Computed properties of InB3N4 (Cm)

The starting structure is that of BN (F-43m), with 1/4 of the B replaced by In in one ordered arrangement.

Method
r2SCAN: meta-GGA DFT (VASP), gave the structure
G0W0@r2SCAN: many-body GW (VASP), at the r2SCAN geometry

Computing times, on virtual CPUs of a shared Intel Xeon server
Method | k-points | One run
r2SCAN (VASP) | 10×10×5 | 4.8 min on 1 CPU
revTPSS (VASP) | 10×10×5 | 5.6 min on 1 CPU
MS1 (VASP) | 10×10×5 | 5.1 min on 1 CPU
DD-RSH-CAM (VASP) | 6×6×3 | 6.1 min on 12 CPUs
HSE06 (VASP) | 6×6×3 | 4.2 min on 16 CPUs
G0W0@r2SCAN (VASP) | 6×6×3 | 9.4 min on 16 CPUs
evGW@r2SCAN (VASP) | 5×5×2 | 7 min on 16 CPUs
One run is the wall time to compute the 8-atom cell from scratch, at fixed geometry with those k-points, plus any analysis of its bands, orbitals and charges, which differs between methods. One run of DD-RSH-CAM (VASP) leaves out the run for its permittivity.

The G0W0@r2SCAN gap is rough, as its basis and k-mesh aren't fully converged. A mobility here is the drift mobility that phonons alone allow, with no impurities, defects or alloy disorder; a Hall mobility can be 0.6 to 2 times that. It is from the Boltzmann equation at the r2SCAN geometry, with bands fitted to a separate HSE06 run and spin–orbit coupling added. The phonons and couplings are PBEsol's, as the program for them takes no meta-GGA. The phonons are adjusted to match the speeds of sound and zone-centre vibrations of r2SCAN (VASP), and PBEsol's permittivity is lowered by a rule tuned to measured ones. In tests with r2SCAN the mobility was 0.7 to 1.2 times the highest measured one for the purest crystals (Si, Ge, GaAs and InP). Across 33 crystals this ratio was typically 1.3, as it was with PBEsol, and between 0.8 and 5 in four cases out of five. A change of under about 10% can be numerical. For holes, two kinds of valley lie so close in energy that HSE06's usual error could change the mobility greatly.

Structure
data_InB3N4
_symmetry_space_group_name_H-M 'Cm'
_symmetry_Int_Tables_number 8
_cell_length_a 9.477
_cell_length_b 2.654
_cell_length_c 5.71
_cell_angle_alpha 90
_cell_angle_beta 104.58
_cell_angle_gamma 90
loop_
_atom_site_label
_atom_site_fract_x
_atom_site_fract_y
_atom_site_fract_z
B1 0.0389 0 0.9788
B2 0.4877 0 0.4047
B3 0.7421 0 0.2649
N1 0.4746 0 0.906
N2 0.9099 0 0.3721
N3 0.1934 0 0.1103
N4 0.6509 0 0.4668
In1 0.2524 0 0.7464

Properties
Band gap (eV): r2SCAN gives 0.94, G0W0@r2SCAN gives 1.72
Formation energy (eV/atom): r2SCAN gives −0.686
Volume per atom (Å³): r2SCAN gives 8.69
Electron mobility at 300 K (mean over directions), in cm²/(V s): r2SCAN gives 110

In r2SCAN the valence edge is mainly N p; the conduction edge is mainly N p, In s and N s. evGW@r2SCAN tends to overestimate gaps. The self-consistent evGW@r2SCAN in the program VASP gives a band gap of 1.91 eV. The tight-binding model GFN1-xTB has no result, as it relaxes the parent to another structure.

Stability
At 0 K, r2SCAN finds no imaginary vibration at the zone centre.